Relaxed structures: CuGaO2

The amount of Na in CuGaO2 was varied, by putting it in place of one Ga atom in cells of 52, 28 and 16 atoms. In each cell the atoms and the lattice relaxed.

CuGaO2 (R-3m), relaxed in WC (GPAW):
{"group": "R-3m", "cell": {"a": 2.991, "c": 17.257}, "sites": [["Cu", "3a", 0, 0, 0], ["Ga", "3b", 0, 0, 0.5], ["O", "6c", 0, 0, 0.1073]]}

CuGaO2 (R-3m), relaxed in SOGGA (VASP):
{"group": "R-3m", "cell": {"a": 2.964, "c": 17.129}, "sites": [["Cu", "3a", 0, 0, 0], ["Ga", "3b", 0, 0, 0.5], ["O", "6c", 0, 0, 0.1076]]}

CuGaO2 (R-3m), relaxed in CAM-B3LYP (VASP):
{"group": "R-3m", "cell": {"a": 2.973, "c": 17.191}, "sites": [["Cu", "3a", 0, 0, 0], ["Ga", "3b", 0, 0, 0.5], ["O", "6c", 0, 0, 0.108]]}

Na substituting for Ga in CuGaO2 (R-3m), 7.69% Na, spin-polarized, relaxed in r2SCAN (our DFT code):
{"group": "R-3", "cell": {"a": 10.767, "c": 17.088}, "sites": [["Cu", "3b", 0, 0, 0.5], ["Cu", "18f", 0.0276, 0.5902, 0.166], ["Cu", "18f", 0.0542, 0.1911, 0.8323], ["Ga", "18f", 0.028, 0.5906, 0.667], ["Ga", "18f", 0.0502, 0.1794, 0.3332], ["Na", "3a", 0, 0, 0], ["O", "6c", 0, 0, 0.3928], ["O", "18f", 0.0267, 0.5877, 0.0586], ["O", "18f", 0.0277, 0.5908, 0.2731], ["O", "18f", 0.0485, 0.1766, 0.7249], ["O", "18f", 0.0581, 0.2023, 0.9377]]}

Na substituting for Ga in CuGaO2 (R-3m), 7.69% Na, spin-polarized, relaxed in PBEsol (our DFT code):
{"group": "R-3", "cell": {"a": 10.785, "c": 17.059}, "sites": [["Cu", "3a", 0, 0, 0], ["Cu", "18f", 0.0281, 0.4374, 0.666], ["Cu", "18f", 0.0546, 0.8618, 0.3323], ["Ga", "18f", 0.0277, 0.4372, 0.1669], ["Ga", "18f", 0.0501, 0.8707, 0.8331], ["Na", "3b", 0, 0, 0.5], ["O", "6c", 0, 0, 0.1071], ["O", "18f", 0.0269, 0.4392, 0.5589], ["O", "18f", 0.0277, 0.4369, 0.7728], ["O", "18f", 0.0484, 0.8717, 0.2252], ["O", "18f", 0.0581, 0.8558, 0.4375]]}

Na substituting for Ga in CuGaO2 (R-3m), 7.69% Na, spin-polarized, relaxed in SOGGA (VASP):
{"group": "R-3", "cell": {"a": 10.76, "c": 17.077}, "sites": [["Cu", "3b", 0, 0, 0.5], ["Cu", "18f", 0.0281, 0.5908, 0.166], ["Cu", "18f", 0.0547, 0.1931, 0.8322], ["Ga", "18f", 0.0277, 0.5906, 0.667], ["Ga", "18f", 0.05, 0.1794, 0.3331], ["Na", "3a", 0, 0, 0], ["O", "6c", 0, 0, 0.393], ["O", "18f", 0.0269, 0.5877, 0.0589], ["O", "18f", 0.0276, 0.5908, 0.2728], ["O", "18f", 0.0484, 0.1767, 0.7252], ["O", "18f", 0.0582, 0.2025, 0.9375]]}

Na substituting for Ga in CuGaO2 (R-3m), 7.69% Na, spin-polarized, relaxed in r2SCAN+D4 (our DFT code):
{"group": "R-3", "cell": {"a": 10.721, "c": 17.063}, "sites": [["Cu", "3a", 0, 0, 0], ["Cu", "18f", 0.0274, 0.4373, 0.666], ["Cu", "18f", 0.0539, 0.8638, 0.3323], ["Ga", "18f", 0.0281, 0.4375, 0.1669], ["Ga", "18f", 0.0502, 0.8708, 0.8333], ["Na", "3b", 0, 0, 0.5], ["O", "6c", 0, 0, 0.1071], ["O", "18f", 0.0267, 0.4389, 0.5587], ["O", "18f", 0.0276, 0.4368, 0.773], ["O", "18f", 0.0485, 0.8719, 0.225], ["O", "18f", 0.058, 0.8562, 0.4376]]}

Na substituting for Ga in CuGaO2 (R-3m), 7.69% Na, spin-polarized, relaxed in HSE06 (our DFT code):
{"group": "R-3", "cell": {"a": 10.822, "c": 17.068}, "sites": [["Cu", "3b", 0, 0, 0.5], ["Cu", "18f", 0.0277, 0.5887, 0.166], ["Cu", "18f", 0.0566, 0.1932, 0.8322], ["Ga", "18f", 0.0276, 0.5913, 0.6674], ["Ga", "18f", 0.0502, 0.1794, 0.3337], ["Na", "3a", 0, 0, 0], ["O", "6c", 0, 0, 0.3919], ["O", "18f", 0.0264, 0.5875, 0.0581], ["O", "18f", 0.0273, 0.5899, 0.2736], ["O", "18f", 0.0487, 0.1767, 0.7251], ["O", "18f", 0.0594, 0.203, 0.9376]]}

Na substituting for Ga in CuGaO2 (R-3m), 7.69% Na, spin-polarized, relaxed in CAM-B3LYP (our DFT code):
{"group": "R-3", "cell": {"a": 10.835, "c": 17.046}, "sites": [["Cu", "3a", 0, 0, 0], ["Cu", "18f", 0.028, 0.4391, 0.666], ["Cu", "18f", 0.0594, 0.864, 0.3322], ["Ga", "18f", 0.0279, 0.4363, 0.1677], ["Ga", "18f", 0.0503, 0.8708, 0.8336], ["Na", "3b", 0, 0, 0.5], ["O", "6c", 0, 0, 0.1084], ["O", "18f", 0.0265, 0.4388, 0.558], ["O", "18f", 0.0274, 0.4376, 0.7738], ["O", "18f", 0.0492, 0.8723, 0.2253], ["O", "18f", 0.0601, 0.8571, 0.4376]]}

Na substituting for Ga in CuGaO2 (R-3m), 14.3% Na, spin-polarized, relaxed in r2SCAN (our DFT code):
{"group": "R-3", "cell": {"a": 7.95, "c": 17.053}, "sites": [["Cu", "3b", 0, 0, 0.5], ["Cu", "18f", 0.0524, 0.2581, 0.1671], ["Ga", "18f", 0.0484, 0.2403, 0.6671], ["Na", "3a", 0, 0, 0], ["O", "6c", 0, 0, 0.3913], ["O", "18f", 0.0447, 0.2368, 0.2735], ["O", "18f", 0.0541, 0.2674, 0.0622]]}

Na substituting for Ga in CuGaO2 (R-3m), 14.3% Na, spin-polarized, relaxed in PBEsol (our DFT code):
{"group": "R-3", "cell": {"a": 7.961, "c": 17.03}, "sites": [["Cu", "3a", 0, 0, 0], ["Cu", "18f", 0.0532, 0.7947, 0.6671], ["Ga", "18f", 0.048, 0.808, 0.1671], ["Na", "3b", 0, 0, 0.5], ["O", "6c", 0, 0, 0.1084], ["O", "18f", 0.0446, 0.808, 0.7733], ["O", "18f", 0.0543, 0.787, 0.5624]]}

Na substituting for Ga in CuGaO2 (R-3m), 14.3% Na, spin-polarized, relaxed in r2SCAN+D4 (our DFT code):
{"group": "R-3", "cell": {"a": 7.914, "c": 17.029}, "sites": [["Cu", "3b", 0, 0, 0.5], ["Cu", "18f", 0.0518, 0.2572, 0.1672], ["Ga", "18f", 0.0485, 0.2405, 0.6671], ["Na", "3a", 0, 0, 0], ["O", "6c", 0, 0, 0.3915], ["O", "18f", 0.0447, 0.2366, 0.2734], ["O", "18f", 0.0539, 0.2667, 0.0624]]}

Na substituting for Ga in CuGaO2 (R-3m), 25% Na, spin-polarized, relaxed in r2SCAN (our DFT code):
{"group": "R-3m", "cell": {"a": 6.082, "c": 16.936}, "sites": [["Cu", "3a", 0, 0, 0], ["Cu", "9e", 0, 0.5, 0], ["Ga", "9d", 0, 0.5, 0.5], ["Na", "3b", 0, 0, 0.5], ["O", "6c", 0, 0, 0.1059], ["O", "18h", 0.031, 0.5155, 0.8951]]}

Na substituting for Ga in CuGaO2 (R-3m), 25% Na, spin-polarized, relaxed in PBEsol (our DFT code):
{"group": "R-3m", "cell": {"a": 6.09, "c": 16.925}, "sites": [["Cu", "3b", 0, 0, 0.5], ["Cu", "9d", 0, 0.5, 0.5], ["Ga", "9e", 0, 0.5, 0], ["Na", "3a", 0, 0, 0], ["O", "6c", 0, 0, 0.394], ["O", "18h", 0.0315, 0.5158, 0.3955]]}

Na substituting for Ga in CuGaO2 (R-3m), 25% Na, spin-polarized, relaxed in WC (GPAW):
{"group": "R-3m", "cell": {"a": 6.122, "c": 17.08}, "sites": [["Cu", "3a", 0, 0, 0], ["Cu", "9e", 0, 0.5, 0], ["Ga", "9d", 0, 0.5, 0.5], ["Na", "3b", 0, 0, 0.5], ["O", "6c", 0, 0, 0.1061], ["O", "18h", 0.0301, 0.515, 0.8956]]}

Na substituting for Ga in CuGaO2 (R-3m), 25% Na, spin-polarized, relaxed in SOGGA (VASP):
{"group": "R-3m", "cell": {"a": 6.075, "c": 16.949}, "sites": [["Cu", "3b", 0, 0, 0.5], ["Cu", "9d", 0, 0.5, 0.5], ["Ga", "9e", 0, 0.5, 0], ["Na", "3a", 0, 0, 0], ["O", "6c", 0, 0, 0.3939], ["O", "18h", 0.0317, 0.5158, 0.3955]]}

Na substituting for Ga in CuGaO2 (R-3m), 25% Na, spin-polarized, relaxed in r2SCAN+D4 (our DFT code):
{"group": "R-3m", "cell": {"a": 6.053, "c": 16.918}, "sites": [["Cu", "3b", 0, 0, 0.5], ["Cu", "9d", 0, 0.5, 0.5], ["Ga", "9e", 0, 0.5, 0], ["Na", "3a", 0, 0, 0], ["O", "6c", 0, 0, 0.3942], ["O", "18h", 0.0303, 0.5152, 0.3952]]}

Na substituting for Ga in CuGaO2 (R-3m), 25% Na, spin-polarized, relaxed in CAM-B3LYP (our DFT code):
{"group": "R-3m", "cell": {"a": 6.121, "c": 16.866}, "sites": [["Cu", "3b", 0, 0, 0.5], ["Cu", "9d", 0, 0.5, 0.5], ["Ga", "9e", 0, 0.5, 0], ["Na", "3a", 0, 0, 0], ["O", "6c", 0, 0, 0.3939], ["O", "18h", 0.0309, 0.5154, 0.3951]]}
